Relaxed structures: Zr3SnN

Films of Zr3SnN with (100) faces were cut to different thicknesses. Each has the bulk's composition, and bare surfaces. Indices refer to the conventional cell of the ordered crystal (Cmcm). The in-plane lattice was held at the bulk's, and all atoms relaxed.

Zr3SnN (Cmcm), relaxed in r2SCAN:
{"group": "Cmcm", "cell": {"a": 3.479, "b": 11.747, "c": 8.983}, "sites": [["N", "4a", 0, 0, 0], ["Sn", "4c", 0, 0.252, 0.25], ["Zr", "4c", 0, 0.0433, 0.75], ["Zr", "8f", 0, 0.3778, 0.5414]]}

Zr3SnN (Cmcm), relaxed in r2SCAN+rVV10:
{"group": "Cmcm", "cell": {"a": 3.472, "b": 11.696, "c": 8.968}, "sites": [["N", "4a", 0, 0, 0], ["Sn", "4c", 0, 0.2518, 0.25], ["Zr", "4c", 0, 0.0432, 0.75], ["Zr", "8f", 0, 0.3773, 0.5414]]}

The (100) surface of Zr3SnN (Cmcm), 3.4 Å film, relaxed in r2SCAN:
20
Lattice="8.9837 0 0 0 11.7504 0 0 0 14.7156" pbc="T T F"
Zr 0.478 1.885 6.238
Zr 4.014 1.885 6.238
Zr 4.97 9.865 6.238
Zr 8.506 9.865 6.238
Sn 6.738 3.164 6.277
Sn 2.246 8.586 6.277
N 0 0 6.791
N 4.492 0 6.791
Zr 6.738 0.293 7.365
Zr 2.246 5.582 7.35
Zr 6.738 6.168 7.35
Zr 2.246 11.458 7.365
N 0 5.875 7.925
N 4.492 5.875 7.925
Sn 2.246 2.711 8.439
Sn 6.738 9.039 8.439
Zr 4.97 3.99 8.478
Zr 8.506 3.99 8.478
Zr 0.478 7.76 8.478
Zr 4.014 7.76 8.478

The (100) surface of Zr3SnN (Cmcm), 3.4 Å film, relaxed in PBEsol:
20
Lattice="8.9379 0 0 0 11.6734 0 0 0 14.7156" pbc="T T F"
Zr 0.468 1.883 6.259
Zr 4.001 1.883 6.259
Sn 6.703 3.144 6.289
Sn 2.234 8.53 6.289
Zr 4.937 9.79 6.259
Zr 8.469 9.79 6.259
N 0 0 6.811
N 4.469 0 6.811
Zr 6.703 0.298 7.355
Zr 2.234 5.539 7.36
Zr 6.703 6.134 7.36
Zr 2.234 11.376 7.355
N 0 5.837 7.904
N 4.469 5.837 7.904
Sn 2.234 2.693 8.427
Sn 6.703 8.98 8.427
Zr 4.937 3.954 8.456
Zr 8.469 3.954 8.456
Zr 0.468 7.72 8.456
Zr 4.001 7.72 8.456

The (100) surface of Zr3SnN (Cmcm), 3.4 Å film, relaxed in r2SCAN+rVV10:
20
Lattice="8.9685 0 0 0 11.6965 0 0 0 14.7156" pbc="T T F"
Zr 0.481 1.882 6.236
Zr 4.003 1.882 6.236
Zr 4.966 9.815 6.236
Zr 8.487 9.815 6.236
Sn 6.726 3.158 6.269
Sn 2.242 8.539 6.269
N 0 0 6.795
N 4.484 0 6.795
Zr 2.242 5.548 7.341
Zr 6.726 6.149 7.341
Zr 6.726 0.301 7.375
Zr 2.242 11.396 7.375
N 0 5.848 7.92
N 4.484 5.848 7.92
Sn 2.242 2.69 8.447
Sn 6.726 9.006 8.447
Zr 4.966 3.966 8.479
Zr 8.487 3.966 8.479
Zr 0.481 7.73 8.479
Zr 4.003 7.73 8.479

The (100) surface of Zr3SnN (Cmcm), 5.1 Å film, relaxed in r2SCAN:
30
Lattice="8.9837 0 0 0 11.7504 0 0 0 16.4311" pbc="T T F"
Sn 6.738 2.891 6.08
Sn 2.246 8.86 6.08
Zr 2.246 5.653 6.491
Zr 6.738 6.098 6.491
Zr 0.389 1.464 6.69
Zr 4.102 1.464 6.69
Zr 4.881 10.286 6.69
Zr 8.594 10.286 6.69
N 0 5.875 6.766
N 4.492 5.875 6.766
N 0 0 8.216
N 4.492 0 8.216
Zr 6.738 0.715 8.216
Sn 2.246 3.175 8.216
Zr 4.923 4.33 8.216
Zr 8.553 4.33 8.216
Zr 0.431 7.42 8.216
Zr 4.061 7.42 8.216
Sn 6.738 8.576 8.216
Zr 2.246 11.035 8.216
Zr 0.389 1.464 9.742
Zr 4.102 1.464 9.742
N 0 5.875 9.665
N 4.492 5.875 9.665
Zr 4.881 10.286 9.742
Zr 8.594 10.286 9.742
Zr 2.246 5.653 9.94
Zr 6.738 6.098 9.94
Sn 6.738 2.891 10.351
Sn 2.246 8.86 10.351

The (100) surface of Zr3SnN (Cmcm), 5.1 Å film, relaxed in PBEsol:
30
Lattice="8.9379 0 0 0 11.6734 0 0 0 16.4311" pbc="T T F"
Sn 6.703 2.855 6.147
Sn 2.234 8.819 6.147
Zr 2.234 5.587 6.534
Zr 6.703 6.087 6.534
Zr 0.387 1.45 6.704
Zr 4.082 1.45 6.704
Zr 4.856 10.223 6.704
Zr 8.551 10.223 6.704
N 0 5.837 6.769
N 4.469 5.837 6.769
N 0 0 8.216
N 4.469 0 8.216
Zr 6.703 0.664 8.216
Sn 2.234 3.143 8.216
Zr 4.883 4.302 8.216
Zr 8.524 4.302 8.216
Zr 0.414 7.372 8.216
Zr 4.055 7.372 8.216
Sn 6.703 8.531 8.216
Zr 2.234 11.009 8.216
Zr 0.387 1.45 9.728
Zr 4.082 1.45 9.728
N 0 5.837 9.662
N 4.469 5.837 9.662
Zr 4.856 10.223 9.728
Zr 8.551 10.223 9.728
Zr 2.234 5.587 9.897
Zr 6.703 6.087 9.897
Sn 6.703 2.855 10.284
Sn 2.234 8.819 10.284

The (100) surface of Zr3SnN (Cmcm), 5.1 Å film, relaxed in r2SCAN+rVV10:
30
Lattice="8.9685 0 0 0 11.6965 0 0 0 16.4311" pbc="T T F"
Sn 6.726 2.879 6.083
Sn 2.242 8.817 6.083
Zr 2.242 5.623 6.488
Zr 6.726 6.074 6.488
Zr 0.39 1.459 6.686
Zr 4.094 1.459 6.686
Zr 4.874 10.237 6.686
Zr 8.579 10.237 6.686
N 0 5.848 6.766
N 4.484 5.848 6.766
N 0 0 8.216
N 4.484 0 8.216
Zr 6.726 0.711 8.216
Sn 2.242 3.156 8.216
Zr 4.917 4.304 8.216
Zr 8.535 4.304 8.216
Zr 0.433 7.392 8.216
Zr 4.051 7.392 8.216
Sn 6.726 8.54 8.216
Zr 2.242 10.985 8.216
Zr 0.39 1.459 9.745
Zr 4.094 1.459 9.745
N 0 5.848 9.665
N 4.484 5.848 9.665
Zr 4.874 10.237 9.745
Zr 8.579 10.237 9.745
Zr 2.242 5.623 9.943
Zr 6.726 6.074 9.943
Sn 6.726 2.879 10.348
Sn 2.242 8.817 10.348

The (100) surface of Zr3SnN (Cmcm), 6.9 Å film, relaxed in r2SCAN:
40
Lattice="8.9837 0 0 0 11.7504 0 0 0 18.1467" pbc="T T F"
Sn 6.738 2.915 6.188
Sn 2.246 8.835 6.188
Zr 2.246 5.707 6.48
Zr 6.738 6.044 6.48
Zr 0.312 1.424 6.618
Zr 4.18 1.424 6.618
Zr 4.804 10.327 6.618
Zr 8.672 10.327 6.618
N 0 5.875 6.78
N 4.492 5.875 6.78
Sn 2.246 3.097 7.903
Sn 6.738 8.653 7.903
Zr 6.738 0.568 8.179
Zr 4.908 4.384 8.247
Zr 8.568 4.384 8.247
Zr 0.416 7.366 8.247
Zr 4.076 7.366 8.247
Zr 2.246 11.182 8.179
N 0 0 8.266
N 4.492 0 8.266
Zr 0.416 1.491 9.9
Zr 4.076 1.491 9.9
N 0 5.875 9.881
N 4.492 5.875 9.881
Zr 4.908 10.259 9.9
Zr 8.568 10.259 9.9
Zr 2.246 5.307 9.968
Zr 6.738 6.443 9.968
Sn 6.738 2.778 10.243
Sn 2.246 8.972 10.243
N 0 0 11.367
N 4.492 0 11.367
Zr 4.804 4.452 11.528
Zr 8.672 4.452 11.528
Zr 0.312 7.299 11.528
Zr 4.18 7.299 11.528
Zr 6.738 0.169 11.666
Zr 2.246 11.582 11.666
Sn 2.246 2.96 11.959
Sn 6.738 8.79 11.959

The (100) surface of Zr3SnN (Cmcm), 6.9 Å film, relaxed in PBEsol:
40
Lattice="8.9379 0 0 0 11.6734 0 0 0 18.1467" pbc="T T F"
Sn 6.703 2.866 6.251
Sn 2.234 8.807 6.251
Zr 2.234 5.65 6.502
Zr 6.703 6.023 6.502
Zr 0.318 1.408 6.674
Zr 4.151 1.408 6.674
Zr 4.787 10.266 6.674
Zr 8.62 10.266 6.674
N 0 5.837 6.765
N 4.469 5.837 6.765
Sn 2.234 3.078 7.941
Sn 6.703 8.596 7.941
Zr 6.703 0.526 8.222
Zr 4.881 4.357 8.24
Zr 8.526 4.357 8.24
Zr 0.412 7.317 8.24
Zr 4.057 7.317 8.24
Zr 2.234 11.147 8.222
N 0 0 8.294
N 4.469 0 8.294
Zr 0.412 1.48 9.907
Zr 4.057 1.48 9.907
Zr 2.234 5.31 9.925
N 0 5.837 9.852
N 4.469 5.837 9.852
Zr 6.703 6.363 9.925
Zr 4.881 10.193 9.907
Zr 8.526 10.193 9.907
Sn 6.703 2.759 10.206
Sn 2.234 8.914 10.206
N 0 0 11.382
N 4.469 0 11.382
Zr 4.787 4.429 11.473
Zr 8.62 4.429 11.473
Zr 0.318 7.244 11.473
Zr 4.151 7.244 11.473
Zr 6.703 0.186 11.645
Zr 2.234 11.487 11.645
Sn 2.234 2.97 11.895
Sn 6.703 8.703 11.895

The (100) surface of Zr3SnN (Cmcm), 6.9 Å film, relaxed in r2SCAN+rVV10:
40
Lattice="8.9685 0 0 0 11.6965 0 0 0 18.1467" pbc="T T F"
Sn 6.726 2.903 6.192
Sn 2.242 8.793 6.192
Zr 2.242 5.676 6.476
Zr 6.726 6.02 6.476
Zr 0.314 1.421 6.618
Zr 4.171 1.421 6.618
Zr 4.798 10.276 6.618
Zr 8.655 10.276 6.618
N 0 5.848 6.779
N 4.484 5.848 6.779
Sn 2.242 3.082 7.913
Sn 6.726 8.615 7.913
Zr 6.726 0.565 8.179
Zr 4.902 4.36 8.248
Zr 8.551 4.36 8.248
Zr 0.418 7.336 8.248
Zr 4.066 7.336 8.248
Zr 2.242 11.131 8.179
N 0 0 8.265
N 4.484 0 8.265
Zr 0.418 1.488 9.899
Zr 4.066 1.488 9.899
N 0 5.848 9.881
N 4.484 5.848 9.881
Zr 4.902 10.208 9.899
Zr 8.551 10.208 9.899
Zr 2.242 5.283 9.968
Zr 6.726 6.413 9.968
Sn 6.726 2.767 10.233
Sn 2.242 8.93 10.233
N 0 0 11.368
N 4.484 0 11.368
Zr 4.798 4.428 11.529
Zr 8.655 4.428 11.529
Zr 0.314 7.269 11.529
Zr 4.171 7.269 11.529
Zr 6.726 0.172 11.67
Zr 2.242 11.524 11.67
Sn 2.242 2.945 11.955
Sn 6.726 8.751 11.955
